Relaxed structures: Mg4Pd5Bi

Films of Mg4Pd5Bi were cut with (110) or (101) faces. Each has the bulk's composition, and bare surfaces. Indices refer to the conventional cell of the ordered crystal (P4/mmm). The in-plane lattice was held at the bulk's, and all atoms relaxed.

Mg4Pd5Bi (P4/mmm), relaxed in PBEsol (VASP):
{"group": "P4/mmm", "cell": {"a": 3.218, "c": 16.015}, "sites": [["Bi", "1b", 0, 0, 0.5], ["Mg", "2g", 0, 0, 0.0947], ["Mg", "2g", 0, 0, 0.2858], ["Pd", "1c", 0.5, 0.5, 0], ["Pd", "2h", 0.5, 0.5, 0.1888], ["Pd", "2h", 0.5, 0.5, 0.3764]]}

The (110) surface of Mg4Pd5Bi (P4/mmm), 9.1 Å film, relaxed in r2SCAN (VASP):
40
Lattice="16.1623 0 0 0 4.5636 0 0 0 19.8274" pbc="T T F"
Bi 8.081 2.282 6.282
Mg 1.543 2.282 6.42
Mg 4.627 2.282 6.45
Mg 11.536 2.282 6.45
Mg 14.619 2.282 6.42
Pd 0 0 6.712
Pd 3.053 0 6.716
Pd 13.11 0 6.716
Pd 6.05 0 6.759
Pd 10.113 0 6.759
Bi 8.081 0 8.666
Pd 0 2.282 8.695
Pd 3.041 2.282 8.72
Pd 6.134 2.282 8.699
Pd 10.029 2.282 8.699
Pd 13.121 2.282 8.72
Mg 1.523 0 8.86
Mg 4.591 0 8.879
Mg 11.571 0 8.879
Mg 14.639 0 8.86
Mg 4.591 2.282 10.949
Mg 11.571 2.282 10.949
Mg 1.523 2.282 10.967
Mg 14.639 2.282 10.967
Pd 0 0 11.132
Pd 3.041 0 11.107
Pd 6.134 0 11.128
Pd 10.029 0 11.128
Pd 13.121 0 11.107
Bi 8.081 2.282 11.162
Pd 0 2.282 13.115
Pd 3.053 2.282 13.112
Pd 6.05 2.282 13.069
Pd 10.113 2.282 13.069
Pd 13.11 2.282 13.112
Mg 1.543 0 13.408
Mg 4.627 0 13.377
Mg 11.536 0 13.377
Mg 14.619 0 13.408
Bi 8.081 0 13.546

The (110) surface of Mg4Pd5Bi (P4/mmm), 9.1 Å film, relaxed in PBEsol (VASP):
40
Lattice="16.0154 0 0 0 4.5511 0 0 0 19.8274" pbc="T T F"
Bi 8.008 2.276 6.286
Mg 1.538 2.276 6.406
Mg 4.607 2.276 6.426
Mg 11.409 2.276 6.426
Mg 14.477 2.276 6.406
Pd 0 0 6.729
Pd 3.043 0 6.729
Pd 12.972 0 6.729
Pd 6.04 0 6.759
Pd 9.975 0 6.759
Bi 8.008 0 8.718
Pd 0 2.276 8.68
Pd 3.035 2.276 8.702
Pd 6.119 2.276 8.684
Pd 9.897 2.276 8.684
Pd 12.981 2.276 8.702
Mg 1.519 0 8.875
Mg 4.575 0 8.886
Mg 11.44 0 8.886
Mg 14.496 0 8.875
Mg 4.575 2.276 10.941
Mg 11.44 2.276 10.941
Mg 1.519 2.276 10.952
Mg 14.496 2.276 10.952
Pd 0 0 11.148
Pd 3.035 0 11.125
Pd 6.119 0 11.143
Pd 9.897 0 11.143
Pd 12.981 0 11.125
Bi 8.008 2.276 11.109
Pd 0 2.276 13.099
Pd 3.043 2.276 13.098
Pd 6.04 2.276 13.069
Pd 9.975 2.276 13.069
Pd 12.972 2.276 13.098
Mg 1.538 0 13.421
Mg 4.607 0 13.401
Mg 11.409 0 13.401
Mg 14.477 0 13.421
Bi 8.008 0 13.542

The (101) surface of Mg4Pd5Bi (P4/mmm), 9.5 Å film, relaxed in r2SCAN (VASP):
30
Lattice="16.4813 0 0 0 3.2269 0 0 0 21.8683" pbc="T T F"
Mg 1.258 0 6.636
Pd 10.325 1.613 6.857
Mg 4.532 0 7.238
Pd 13.147 1.613 7.405
Bi 8.123 0 7.57
Pd 16.045 1.613 7.852
Pd 2.672 1.613 8.258
Mg 11.368 0 8.594
Pd 5.734 1.613 8.933
Mg 14.278 0 9.118
Mg 0.827 0 9.604
Pd 9.478 1.613 9.736
Mg 3.935 0 10.21
Pd 12.501 1.613 10.506
Bi 7.281 0 10.934
Pd 15.522 1.613 10.934
Pd 2.061 1.613 11.363
Mg 10.627 0 11.658
Pd 5.084 1.613 12.132
Mg 13.735 0 12.265
Mg 0.284 0 12.75
Pd 8.828 1.613 12.935
Mg 3.194 0 13.274
Pd 11.89 1.613 13.61
Pd 14.998 1.613 14.016
Bi 6.439 0 14.298
Pd 1.415 1.613 14.463
Mg 10.03 0 14.63
Pd 4.237 1.613 15.011
Mg 13.303 0 15.232

The (101) surface of Mg4Pd5Bi (P4/mmm), 9.5 Å film, relaxed in PBEsol (VASP):
30
Lattice="16.3356 0 0 0 3.2181 0 0 0 21.8683" pbc="T T F"
Mg 1.25 0 6.629
Pd 10.204 1.609 6.895
Mg 4.515 0 7.22
Pd 13.015 1.609 7.413
Bi 8.021 0 7.593
Pd 15.889 1.609 7.849
Pd 2.657 1.609 8.265
Mg 11.259 0 8.618
Pd 5.723 1.609 8.934
Mg 14.147 0 9.125
Mg 0.821 0 9.594
Pd 9.366 1.609 9.749
Mg 3.913 0 10.199
Pd 12.385 1.609 10.518
Bi 7.217 0 10.934
Pd 15.384 1.609 10.934
Pd 2.048 1.609 11.35
Mg 10.52 0 11.669
Pd 5.067 1.609 12.12
Mg 13.612 0 12.274
Mg 0.286 0 12.743
Pd 8.71 1.609 12.934
Mg 3.174 0 13.251
Pd 11.776 1.609 13.604
Pd 14.879 1.609 14.019
Bi 6.413 0 14.275
Pd 1.418 1.609 14.455
Mg 9.918 0 14.648
Pd 4.229 1.609 14.974
Mg 13.184 0 15.24
